Relaxed structures: SrPbHf2O6

In SrPbHf2O6, one Pb atom in 4 was replaced by In, Sn or Au. All runs used one cell of 40 atoms, in which the atoms and the lattice relaxed.

SrPbHf2O6 (Amm2), relaxed in r2SCAN+rVV10:
{"group": "Amm2", "cell": {"a": 4.134, "b": 8.182, "c": 8.179}, "sites": [["Hf", "4e", 0.5, 0.2482, 0.2458], ["O", "2b", 0.5, 0, 0.2649], ["O", "2b", 0.5, 0, 0.6895], ["O", "4d", 0, 0.2317, 0.7276], ["O", "4e", 0.5, 0.2026, 0.9881], ["Pb", "2a", 0, 0, 0.5255], ["Sr", "2a", 0, 0, 0.0053]]}

In substituting for Pb in SrPbHf2O6 (Amm2), 1 in 4, spin-polarized, relaxed in HSE06:
{"group": "Fmm2", "cell": {"a": 8.259, "b": 16.446, "c": 16.458}, "sites": [["Hf", "16e", 0.249, 0.1266, 0.8726], ["Hf", "16e", 0.2498, 0.1234, 0.6235], ["In", "4a", 0, 0, 0.2802], ["O", "8b", 0.25, 0.25, 0.0962], ["O", "8b", 0.25, 0.25, 0.3797], ["O", "8c", 0, 0.108, 0.8671], ["O", "8c", 0, 0.1178, 0.3583], ["O", "8c", 0, 0.1354, 0.1153], ["O", "8c", 0, 0.1358, 0.6106], ["O", "8d", 0.2365, 0, 0.3433], ["O", "8d", 0.2379, 0, 0.6284], ["O", "16e", 0.2387, 0.1482, 0.7436], ["O", "16e", 0.2494, 0.103, 0.4931], ["Pb", "4a", 0, 0, 0.7637], ["Pb", "8c", 0, 0.2492, 0.5161], ["Sr", "4a", 0, 0, 0.0013], ["Sr", "4a", 0, 0, 0.5086], ["Sr", "8c", 0, 0.2469, 0.2504]]}

In substituting for Pb in SrPbHf2O6 (Amm2), 1 in 4, spin-polarized, relaxed in PBEsol:
{"group": "Fmm2", "cell": {"a": 8.243, "b": 16.367, "c": 16.321}, "sites": [["Hf", "16e", 0.2491, 0.1262, 0.1274], ["Hf", "16e", 0.2496, 0.1239, 0.3764], ["In", "4a", 0, 0, 0.7248], ["O", "8b", 0.25, 0.25, 0.1167], ["O", "8b", 0.25, 0.25, 0.4052], ["O", "8c", 0, 0.1078, 0.1317], ["O", "8c", 0, 0.1199, 0.6419], ["O", "8c", 0, 0.1344, 0.8837], ["O", "8c", 0, 0.135, 0.3899], ["O", "8d", 0.2349, 0, 0.6584], ["O", "8d", 0.236, 0, 0.3677], ["O", "16e", 0.237, 0.1505, 0.2558], ["O", "16e", 0.2495, 0.1006, 0.5063], ["Pb", "4a", 0, 0, 0.2396], ["Pb", "8c", 0, 0.2492, 0.4872], ["Sr", "4a", 0, 0, 0.4915], ["Sr", "4a", 0, 0, 0.9994], ["Sr", "8c", 0, 0.2462, 0.7499]]}

In substituting for Pb in SrPbHf2O6 (Amm2), 1 in 4, spin-polarized, relaxed in r2SCAN:
{"group": "Fmm2", "cell": {"a": 8.263, "b": 16.433, "c": 16.435}, "sites": [["Hf", "16e", 0.249, 0.1265, 0.1273], ["Hf", "16e", 0.2498, 0.1235, 0.3764], ["In", "4a", 0, 0, 0.721], ["O", "8b", 0.25, 0.25, 0.1195], ["O", "8b", 0.25, 0.25, 0.4039], ["O", "8c", 0, 0.1086, 0.1328], ["O", "8c", 0, 0.1178, 0.6413], ["O", "8c", 0, 0.1348, 0.8848], ["O", "8c", 0, 0.1357, 0.389], ["O", "8d", 0.2367, 0, 0.6569], ["O", "8d", 0.2369, 0, 0.3709], ["O", "16e", 0.2393, 0.1486, 0.2562], ["O", "16e", 0.2493, 0.1026, 0.5067], ["Pb", "4a", 0, 0, 0.2377], ["Pb", "8c", 0, 0.2492, 0.4852], ["Sr", "4a", 0, 0, 0.4921], ["Sr", "4a", 0, 0, 0.9984], ["Sr", "8c", 0, 0.247, 0.7498]]}

In substituting for Pb in SrPbHf2O6 (Amm2), 1 in 4, spin-polarized, relaxed in r2SCAN+rVV10:
{"group": "Fmm2", "cell": {"a": 8.249, "b": 16.376, "c": 16.347}, "sites": [["Hf", "16e", 0.2489, 0.1263, 0.1275], ["Hf", "16e", 0.2498, 0.1237, 0.3765], ["In", "4a", 0, 0, 0.7225], ["O", "8b", 0.25, 0.25, 0.1179], ["O", "8b", 0.25, 0.25, 0.4047], ["O", "8c", 0, 0.1084, 0.1324], ["O", "8c", 0, 0.1179, 0.6411], ["O", "8c", 0, 0.1347, 0.8845], ["O", "8c", 0, 0.136, 0.3887], ["O", "8d", 0.2358, 0, 0.369], ["O", "8d", 0.2362, 0, 0.6578], ["O", "16e", 0.2391, 0.1495, 0.2559], ["O", "16e", 0.2492, 0.1016, 0.5064], ["Pb", "4a", 0, 0, 0.2392], ["Pb", "8c", 0, 0.2492, 0.4865], ["Sr", "4a", 0, 0, 0.4928], ["Sr", "4a", 0, 0, 0.9988], ["Sr", "8c", 0, 0.2469, 0.7503]]}

Sn substituting for Pb in SrPbHf2O6 (Amm2), 1 in 4, relaxed in HSE06:
{"group": "Fmm2", "cell": {"a": 8.254, "b": 16.438, "c": 16.5}, "sites": [["Hf", "16e", 0.2489, 0.1265, 0.873], ["Hf", "16e", 0.2494, 0.1232, 0.6237], ["O", "8b", 0.25, 0.25, 0.097], ["O", "8b", 0.25, 0.25, 0.3786], ["O", "8c", 0, 0.1084, 0.8671], ["O", "8c", 0, 0.1152, 0.3583], ["O", "8c", 0, 0.1347, 0.1143], ["O", "8c", 0, 0.1378, 0.6117], ["O", "8d", 0.2301, 0, 0.6268], ["O", "8d", 0.2363, 0, 0.3451], ["O", "16e", 0.24, 0.1471, 0.7438], ["O", "16e", 0.2492, 0.1039, 0.4933], ["Pb", "4a", 0, 0, 0.7637], ["Pb", "8c", 0, 0.2499, 0.517], ["Sn", "4a", 0, 0, 0.277], ["Sr", "4a", 0, 0, 0.0005], ["Sr", "4a", 0, 0, 0.5081], ["Sr", "8c", 0, 0.2476, 0.25]]}

Sn substituting for Pb in SrPbHf2O6 (Amm2), 1 in 4, relaxed in PBEsol:
{"group": "Fmm2", "cell": {"a": 8.24, "b": 16.354, "c": 16.373}, "sites": [["Hf", "16e", 0.2489, 0.1261, 0.1269], ["Hf", "16e", 0.2492, 0.1236, 0.3764], ["O", "8b", 0.25, 0.25, 0.1179], ["O", "8b", 0.25, 0.25, 0.4045], ["O", "8c", 0, 0.109, 0.132], ["O", "8c", 0, 0.1171, 0.6422], ["O", "8c", 0, 0.1331, 0.8852], ["O", "8c", 0, 0.1379, 0.3885], ["O", "8d", 0.2244, 0, 0.3693], ["O", "8d", 0.2357, 0, 0.6563], ["O", "16e", 0.2395, 0.1492, 0.2558], ["O", "16e", 0.2491, 0.1013, 0.5061], ["Pb", "4a", 0, 0, 0.2401], ["Pb", "8c", 0, 0.2498, 0.9862], ["Sn", "4a", 0, 0, 0.7263], ["Sr", "4a", 0, 0, 0.0009], ["Sr", "4a", 0, 0, 0.4912], ["Sr", "8c", 0, 0.2472, 0.75]]}

Sn substituting for Pb in SrPbHf2O6 (Amm2), 1 in 4, relaxed in r2SCAN:
{"group": "Fmm2", "cell": {"a": 8.258, "b": 16.428, "c": 16.479}, "sites": [["Hf", "16e", 0.2487, 0.1264, 0.8731], ["Hf", "16e", 0.2494, 0.1233, 0.6237], ["O", "8b", 0.25, 0.25, 0.0969], ["O", "8b", 0.25, 0.25, 0.3793], ["O", "8c", 0, 0.1088, 0.8672], ["O", "8c", 0, 0.1153, 0.3586], ["O", "8c", 0, 0.1341, 0.1142], ["O", "8c", 0, 0.1378, 0.612], ["O", "8d", 0.2285, 0, 0.6274], ["O", "8d", 0.2362, 0, 0.345], ["O", "16e", 0.2403, 0.1475, 0.7439], ["O", "16e", 0.2491, 0.1035, 0.4934], ["Pb", "4a", 0, 0, 0.7622], ["Pb", "8c", 0, 0.2499, 0.5158], ["Sn", "4a", 0, 0, 0.2766], ["Sr", "4a", 0, 0, 0.0007], ["Sr", "4a", 0, 0, 0.5075], ["Sr", "8c", 0, 0.2476, 0.2497]]}

Sn substituting for Pb in SrPbHf2O6 (Amm2), 1 in 4, relaxed in r2SCAN+rVV10:
{"group": "Fmm2", "cell": {"a": 8.243, "b": 16.371, "c": 16.394}, "sites": [["Hf", "16e", 0.2486, 0.1263, 0.873], ["Hf", "16e", 0.2493, 0.1234, 0.6236], ["O", "8b", 0.25, 0.25, 0.0962], ["O", "8b", 0.25, 0.25, 0.381], ["O", "8c", 0, 0.1087, 0.8678], ["O", "8c", 0, 0.1154, 0.3587], ["O", "8c", 0, 0.1339, 0.1143], ["O", "8c", 0, 0.1385, 0.6124], ["O", "8d", 0.2253, 0, 0.6292], ["O", "8d", 0.2357, 0, 0.3443], ["O", "16e", 0.2402, 0.1483, 0.7442], ["O", "16e", 0.2489, 0.1025, 0.4938], ["Pb", "4a", 0, 0, 0.7604], ["Pb", "8c", 0, 0.2499, 0.5146], ["Sn", "4a", 0, 0, 0.2756], ["Sr", "4a", 0, 0, 0.507], ["Sr", "4a", 0, 0, 0.9999], ["Sr", "8c", 0, 0.2475, 0.2491]]}

Au substituting for Pb in SrPbHf2O6 (Amm2), 1 in 4, spin-polarized, relaxed in HSE06:
{"group": "Fmm2", "cell": {"a": 8.248, "b": 16.398, "c": 16.157}, "sites": [["Au", "4a", 0, 0, 0.755], ["Hf", "16e", 0.2459, 0.1257, 0.6293], ["Hf", "16e", 0.2471, 0.1236, 0.8777], ["O", "8b", 0.25, 0.25, 0.1132], ["O", "8b", 0.25, 0.25, 0.4039], ["O", "8c", 0, 0.1001, 0.132], ["O", "8c", 0, 0.1225, 0.3896], ["O", "8c", 0, 0.1337, 0.626], ["O", "8c", 0, 0.1439, 0.8822], ["O", "8d", 0.1948, 0, 0.8532], ["O", "8d", 0.2036, 0, 0.6624], ["O", "16e", 0.2347, 0.1516, 0.2552], ["O", "16e", 0.2463, 0.0964, 0.0051], ["Pb", "4a", 0, 0, 0.2366], ["Pb", "8c", 0, 0.2465, 0.4908], ["Sr", "4a", 0, 0, 0.5165], ["Sr", "4a", 0, 0, 0.9973], ["Sr", "8c", 0, 0.2457, 0.7514]]}

Au substituting for Pb in SrPbHf2O6 (Amm2), 1 in 4, spin-polarized, relaxed in PBEsol:
{"group": "Fmm2", "cell": {"a": 8.231, "b": 16.306, "c": 16.061}, "sites": [["Au", "4a", 0, 0, 0.2449], ["Hf", "16e", 0.247, 0.1253, 0.3707], ["Hf", "16e", 0.2473, 0.1238, 0.1221], ["O", "8b", 0.25, 0.25, 0.0959], ["O", "8b", 0.25, 0.25, 0.3895], ["O", "8c", 0, 0.1, 0.8691], ["O", "8c", 0, 0.1202, 0.6106], ["O", "8c", 0, 0.1344, 0.3749], ["O", "8c", 0, 0.1431, 0.1177], ["O", "8d", 0.1957, 0, 0.1481], ["O", "8d", 0.2024, 0, 0.3371], ["O", "16e", 0.2331, 0.153, 0.7452], ["O", "16e", 0.2465, 0.095, 0.995], ["Pb", "4a", 0, 0, 0.76], ["Pb", "8c", 0, 0.2459, 0.5057], ["Sr", "4a", 0, 0, 0.0034], ["Sr", "4a", 0, 0, 0.4841], ["Sr", "8c", 0, 0.2444, 0.2473]]}

Au substituting for Pb in SrPbHf2O6 (Amm2), 1 in 4, spin-polarized, relaxed in r2SCAN:
{"group": "Fmm2", "cell": {"a": 8.254, "b": 16.387, "c": 16.144}, "sites": [["Au", "4a", 0, 0, 0.7549], ["Hf", "16e", 0.2462, 0.1256, 0.6293], ["Hf", "16e", 0.2472, 0.1237, 0.8777], ["O", "8b", 0.25, 0.25, 0.1125], ["O", "8b", 0.25, 0.25, 0.4037], ["O", "8c", 0, 0.1006, 0.1317], ["O", "8c", 0, 0.122, 0.3893], ["O", "8c", 0, 0.1337, 0.6258], ["O", "8c", 0, 0.1431, 0.8825], ["O", "8d", 0.1965, 0, 0.8532], ["O", "8d", 0.2043, 0, 0.6621], ["O", "16e", 0.235, 0.1518, 0.2551], ["O", "16e", 0.2466, 0.0963, 0.0051], ["Pb", "4a", 0, 0, 0.238], ["Pb", "8c", 0, 0.2465, 0.4922], ["Sr", "4a", 0, 0, 0.5159], ["Sr", "4a", 0, 0, 0.9968], ["Sr", "8c", 0, 0.2455, 0.7518]]}

Au substituting for Pb in SrPbHf2O6 (Amm2), 1 in 4, spin-polarized, relaxed in r2SCAN+rVV10:
{"group": "Fmm2", "cell": {"a": 8.237, "b": 16.321, "c": 16.087}, "sites": [["Au", "4a", 0, 0, 0.755], ["Hf", "16e", 0.2465, 0.1254, 0.6293], ["Hf", "16e", 0.2474, 0.1238, 0.8778], ["O", "8b", 0.25, 0.25, 0.1115], ["O", "8b", 0.25, 0.25, 0.4041], ["O", "8c", 0, 0.1007, 0.1316], ["O", "8c", 0, 0.121, 0.3892], ["O", "8c", 0, 0.1339, 0.6256], ["O", "8c", 0, 0.1428, 0.8825], ["O", "8d", 0.1968, 0, 0.8525], ["O", "8d", 0.2043, 0, 0.6625], ["O", "16e", 0.2346, 0.1523, 0.255], ["O", "16e", 0.2465, 0.0958, 0.005], ["Pb", "4a", 0, 0, 0.2393], ["Pb", "8c", 0, 0.2468, 0.4936], ["Sr", "4a", 0, 0, 0.5153], ["Sr", "4a", 0, 0, 0.9963], ["Sr", "8c", 0, 0.2452, 0.752]]}
